Relaxed structures: Ti3Si

In Ti3Si, every Ti atom was replaced by Cr, Nb or Mo. Each began in the structure of Ti3Si, and the atoms and the lattice relaxed within its symmetry.

Ti3Si (Pm-3n), relaxed in optB86b-vdW (VASP):
{"group": "Pm-3n", "cell": {"a": 4.966}, "sites": [["Si", "2a", 0, 0, 0], ["Ti", "6c", 0, 0.5, 0.25]]}

Ti3Si (Pm-3n), relaxed in r2SCAN+rVV10 (our DFT code):
{"group": "Pm-3n", "cell": {"a": 4.974}, "sites": [["Si", "2a", 0, 0, 0], ["Ti", "6c", 0, 0.5, 0.25]]}

Ti3Si (Pm-3n), relaxed in OFR2 (VASP):
{"group": "Pm-3n", "cell": {"a": 4.963}, "sites": [["Si", "2a", 0, 0, 0], ["Ti", "6c", 0, 0.5, 0.25]]}

Cr3Si (Pm-3n), relaxed in optB86b-vdW (VASP):
{"group": "Pm-3n", "cell": {"a": 4.484}, "sites": [["Cr", "6c", 0, 0.5, 0.25], ["Si", "2a", 0, 0, 0]]}

Cr3Si (Pm-3n), relaxed in LDA (SIESTA):
{"group": "Pm-3n", "cell": {"a": 4.438}, "sites": [["Cr", "6c", 0, 0.5, 0.25], ["Si", "2a", 0, 0, 0]]}

Nb3Si (Pm-3n), relaxed in optB86b-vdW (VASP):
{"group": "Pm-3n", "cell": {"a": 5.111}, "sites": [["Nb", "6c", 0, 0.5, 0.25], ["Si", "2a", 0, 0, 0]]}

Mo3Si (Pm-3n), relaxed in optB86b-vdW (VASP):
{"group": "Pm-3n", "cell": {"a": 4.887}, "sites": [["Mo", "6c", 0, 0.5, 0.25], ["Si", "2a", 0, 0, 0]]}

Mo3Si (Pm-3n), held on the lattice of Ti3Si, relaxed in r2SCAN (our DFT code):
{"group": "Pm-3n", "cell": {"a": 4.985}, "sites": [["Mo", "6c", 0, 0.5, 0.25], ["Si", "2a", 0, 0, 0]]}

Mo3Si (Pm-3n), held on the lattice of Ti3Si, relaxed in PBEsol (our DFT code):
{"group": "Pm-3n", "cell": {"a": 4.939}, "sites": [["Mo", "6c", 0, 0.5, 0.25], ["Si", "2a", 0, 0, 0]]}

Mo3Si (Pm-3n), held on the lattice of Ti3Si, relaxed in optB86b-vdW (VASP):
{"group": "Pm-3n", "cell": {"a": 4.966}, "sites": [["Mo", "6c", 0, 0.5, 0.25], ["Si", "2a", 0, 0, 0]]}

Mo3Si (Pm-3n), held on the lattice of Ti3Si, relaxed in r2SCAN+rVV10 (our DFT code):
{"group": "Pm-3n", "cell": {"a": 4.974}, "sites": [["Mo", "6c", 0, 0.5, 0.25], ["Si", "2a", 0, 0, 0]]}

Mo3Si (Pm-3n), held on the lattice of Ti3Si, relaxed in OFR2 (VASP):
{"group": "Pm-3n", "cell": {"a": 4.963}, "sites": [["Mo", "6c", 0, 0.5, 0.25], ["Si", "2a", 0, 0, 0]]}

Mo3Si (Pm-3n), held on the lattice of Ti3Si, relaxed in HSE06 (our DFT code):
{"group": "Pm-3n", "cell": {"a": 4.98}, "sites": [["Mo", "6c", 0, 0.5, 0.25], ["Si", "2a", 0, 0, 0]]}

Mo3Si (Pm-3n), held on the lattice of Ti3Si, relaxed in LDA (SIESTA):
{"group": "Pm-3n", "cell": {"a": 4.893}, "sites": [["Mo", "6c", 0, 0.5, 0.25], ["Si", "2a", 0, 0, 0]]}
